Relaxed structures: Ru2NiGeSi2

In Ru2NiGeSi2, every Ge atom was replaced by Pd, Sn or Pt. Each began in the structure of Ru2NiGeSi2, and the atoms and the lattice relaxed within its symmetry.

Ru2NiGeSi2 (P4/mmm), relaxed in PBEsol (our DFT code):
{"group": "P4/mmm", "cell": {"a": 2.955, "c": 8.451}, "sites": [["Ge", "1d", 0.5, 0.5, 0.5], ["Ni", "1a", 0, 0, 0], ["Ru", "2g", 0, 0, 0.3171], ["Si", "2h", 0.5, 0.5, 0.1509]]}

Ru2NiGeSi2 (P4/mmm), relaxed in optB86b-vdW (VASP):
{"group": "P4/mmm", "cell": {"a": 2.985, "c": 8.506}, "sites": [["Ge", "1d", 0.5, 0.5, 0.5], ["Ni", "1a", 0, 0, 0], ["Ru", "2g", 0, 0, 0.3156], ["Si", "2h", 0.5, 0.5, 0.1503]]}

Ru2NiGeSi2 (P4/mmm), relaxed in rMS-RPBEl (VASP):
{"group": "P4/mmm", "cell": {"a": 2.963, "c": 8.476}, "sites": [["Ge", "1d", 0.5, 0.5, 0.5], ["Ni", "1a", 0, 0, 0], ["Ru", "2g", 0, 0, 0.3172], ["Si", "2h", 0.5, 0.5, 0.1508]]}

Ru2NiGeSi2 (P4/mmm), relaxed in HSE06 (our DFT code):
{"group": "P4/mmm", "cell": {"a": 2.938, "c": 8.484}, "sites": [["Ge", "1d", 0.5, 0.5, 0.5], ["Ni", "1a", 0, 0, 0], ["Ru", "2g", 0, 0, 0.3184], ["Si", "2h", 0.5, 0.5, 0.1505]]}

Ru2NiPdSi2 (P4/mmm), relaxed in PBEsol (our DFT code):
{"group": "P4/mmm", "cell": {"a": 2.898, "c": 8.993}, "sites": [["Ni", "1a", 0, 0, 0], ["Pd", "1d", 0.5, 0.5, 0.5], ["Ru", "2g", 0, 0, 0.2902], ["Si", "2h", 0.5, 0.5, 0.1529]]}

Ru2NiPdSi2 (P4/mmm), relaxed in rMS-RPBEl (VASP):
{"group": "P4/mmm", "cell": {"a": 2.91, "c": 9.019}, "sites": [["Ni", "1a", 0, 0, 0], ["Pd", "1d", 0.5, 0.5, 0.5], ["Ru", "2g", 0, 0, 0.2897], ["Si", "2h", 0.5, 0.5, 0.1524]]}

Ru2NiPdSi2 (P4/mmm), relaxed in HSE06 (our DFT code):
{"group": "P4/mmm", "cell": {"a": 2.897, "c": 9.054}, "sites": [["Ni", "1a", 0, 0, 0], ["Pd", "1d", 0.5, 0.5, 0.5], ["Ru", "2g", 0, 0, 0.2863], ["Si", "2h", 0.5, 0.5, 0.155]]}

Ru2NiSnSi2 (P4/mmm), unstable to distortion according to a learned potential, relaxed in PBEsol (our DFT code):
{"group": "P4/mmm", "cell": {"a": 2.968, "c": 9.097}, "sites": [["Ni", "1a", 0, 0, 0], ["Ru", "2g", 0, 0, 0.2873], ["Si", "2h", 0.5, 0.5, 0.1446], ["Sn", "1d", 0.5, 0.5, 0.5]]}

Ru2NiSnSi2 (P4/mmm), unstable to distortion according to a learned potential, relaxed in rMS-RPBEl (VASP):
{"group": "P4/mmm", "cell": {"a": 2.976, "c": 9.118}, "sites": [["Ni", "1a", 0, 0, 0], ["Ru", "2g", 0, 0, 0.2875], ["Si", "2h", 0.5, 0.5, 0.1442], ["Sn", "1d", 0.5, 0.5, 0.5]]}

Ru2NiSnSi2 (P4/mmm), unstable to distortion according to a learned potential, relaxed in HSE06 (our DFT code):
{"group": "P4/mmm", "cell": {"a": 2.958, "c": 9.137}, "sites": [["Ni", "1a", 0, 0, 0], ["Ru", "2g", 0, 0, 0.2854], ["Si", "2h", 0.5, 0.5, 0.1456], ["Sn", "1d", 0.5, 0.5, 0.5]]}

Ru2NiPtSi2 (P4/mmm), relaxed in PBEsol (our DFT code):
{"group": "P4/mmm", "cell": {"a": 2.878, "c": 9.123}, "sites": [["Ni", "1a", 0, 0, 0], ["Pt", "1d", 0.5, 0.5, 0.5], ["Ru", "2g", 0, 0, 0.2887], ["Si", "2h", 0.5, 0.5, 0.1493]]}

Ru2NiPtSi2 (P4/mmm), relaxed in optB86b-vdW (VASP):
{"group": "P4/mmm", "cell": {"a": 2.905, "c": 9.157}, "sites": [["Ni", "1a", 0, 0, 0], ["Pt", "1d", 0.5, 0.5, 0.5], ["Ru", "2g", 0, 0, 0.2885], ["Si", "2h", 0.5, 0.5, 0.1495]]}

Ru2NiPtSi2 (P4/mmm), relaxed in rMS-RPBEl (VASP):
{"group": "P4/mmm", "cell": {"a": 2.886, "c": 9.136}, "sites": [["Ni", "1a", 0, 0, 0], ["Pt", "1d", 0.5, 0.5, 0.5], ["Ru", "2g", 0, 0, 0.2889], ["Si", "2h", 0.5, 0.5, 0.149]]}

Ru2NiPtSi2 (P4/mmm), relaxed in HSE06 (our DFT code):
{"group": "P4/mmm", "cell": {"a": 2.877, "c": 9.149}, "sites": [["Ni", "1a", 0, 0, 0], ["Pt", "1d", 0.5, 0.5, 0.5], ["Ru", "2g", 0, 0, 0.2853], ["Si", "2h", 0.5, 0.5, 0.1512]]}

Ru2NiSnSi2 (P4/mmm), held on the lattice of Ru2NiGeSi2, relaxed in r2SCAN (our DFT code):
{"group": "P4/mmm", "cell": {"a": 2.958, "c": 8.464}, "sites": [["Ni", "1a", 0, 0, 0], ["Ru", "2g", 0, 0, 0.2953], ["Si", "2h", 0.5, 0.5, 0.1433], ["Sn", "1d", 0.5, 0.5, 0.5]]}

Ru2NiSnSi2 (P4/mmm), held on the lattice of Ru2NiGeSi2, relaxed in PBEsol (our DFT code):
{"group": "P4/mmm", "cell": {"a": 2.955, "c": 8.451}, "sites": [["Ni", "1a", 0, 0, 0], ["Ru", "2g", 0, 0, 0.2957], ["Si", "2h", 0.5, 0.5, 0.1438], ["Sn", "1d", 0.5, 0.5, 0.5]]}

Ru2NiSnSi2 (P4/mmm), held on the lattice of Ru2NiGeSi2, relaxed in rMS-RPBEl (VASP):
{"group": "P4/mmm", "cell": {"a": 2.963, "c": 8.476}, "sites": [["Ni", "1a", 0, 0, 0], ["Ru", "2g", 0, 0, 0.296], ["Si", "2h", 0.5, 0.5, 0.1435], ["Sn", "1d", 0.5, 0.5, 0.5]]}

Ru2NiSnSi2 (P4/mmm), held on the lattice of Ru2NiGeSi2, relaxed in HSE06 (our DFT code):
{"group": "P4/mmm", "cell": {"a": 2.938, "c": 8.485}, "sites": [["Ni", "1a", 0, 0, 0], ["Ru", "2g", 0, 0, 0.2951], ["Si", "2h", 0.5, 0.5, 0.1435], ["Sn", "1d", 0.5, 0.5, 0.5]]}
